Relaxed structures: In3Ga5N8

In In3Ga5N8, every N atom was replaced by P, As or Sb. Each began in the structure of In3Ga5N8, and the atoms and the lattice relaxed within its symmetry.

In3Ga5As8 (P3m1), relaxed in PBE (VASP):
{"group": "P3m1", "cell": {"a": 4.171, "c": 27.58}, "sites": [["As", "1a", 0, 0, 0.2144], ["As", "1a", 0, 0, 0.4672], ["As", "1a", 0, 0, 0.7212], ["As", "1a", 0, 0, 0.9744], ["As", "1c", "2/3", "1/3", 0.0943], ["As", "1c", "2/3", "1/3", 0.3339], ["As", "1c", "2/3", "1/3", 0.6012], ["As", "1c", "2/3", "1/3", 0.8405], ["Ga", "1a", 0, 0, 0.1235], ["Ga", "1a", 0, 0, 0.6303], ["Ga", "1c", "2/3", "1/3", 0.0034], ["Ga", "1c", "2/3", "1/3", 0.2434], ["Ga", "1c", "2/3", "1/3", 0.7502], ["In", "1a", 0, 0, 0.3707], ["In", "1a", 0, 0, 0.8773], ["In", "1c", "2/3", "1/3", 0.5042]]}
